Computed properties of RuCoPdNi (Pmmm)

RuCoPdNi was derived from FeCoPdNi (Pmmm; itself made from Ni3Fe by substitution) by replacing Fe by Ru.

How was it computed?
VASP relaxed the cell in PBE, with PBE PAW potentials (Co, Ni, Ru_pv, Pd), a 500 eV cutoff, Gaussian smearing of 0.1 eV. That geometry also served for r2SCAN (Quantum ESPRESSO). A copy was also relaxed with the machine-learned potential PET-OMat-S.

Computing times, on virtual CPUs of a shared server
Method | k-points | One run
PBE (VASP) | 10×10×9 | not given
r2SCAN (Quantum ESPRESSO) | 10×10×9 | 12 min on 8 CPUs
PET-OMat-S | n/a | under 1 s on 1 CPU
One run is the wall time to compute the 4-atom cell from scratch, at fixed geometry with those k-points, plus any analysis of its bands, orbitals and charges, which differs between methods.

A machine-learned potential finds that this structure, once disturbed, distorts and gains at least 16 meV per atom. The density of states is a broadened average over interpolated bands, and can be 20% or more from the value at the Fermi level itself. The Fermi velocity is from interpolated bands, which at times puts it 10 to 20% too low. Bulk RuCoPdNi was computed with parallel spins. At its relaxed geometry under PBE, one antiparallel start ends about 15 meV per magnetic atom higher, and no other order was tried.

What does the calculation predict?
Property | PBE | PET-OMat-S | r2SCAN
Formation energy (eV/atom) | 0.201 | 0.198 | n/a
Spin moment per atom (μB) | 1.03 | n/a | 1.36
Volume per atom (Å³) | 12.97 | 12.83 | n/a
Bulk modulus (GPa) | n/a | 189 | n/a
Density of states at E_F (states/eV per atom) | 1.32 | n/a | 0.45
Mean Fermi velocity (10⁵ m/s) | 2.6 | n/a | 5.1

It has no band gap in PBE, and the states at the Fermi level are mainly Ru d, Co d and Ni d.

What is known of its stability?
At 0 K, PET-OMat-S finds it unstable, with imaginary vibration in a supercell of 32 atoms (down to 43i cm⁻¹). In PBE it is unstable against its elements.

Where are the atoms?
The crystal is orthorhombic (Pmmm). Its primitive cell in POSCAR format:
RuCoPdNi
1.0
3.539 0 0
0 3.7705 0
0 0 3.8886
Ru Co Ni Pd
1 1 1 1
Direct
0 0 0
0.5 0.5 0
0.5 0 0.5
0 0.5 0.5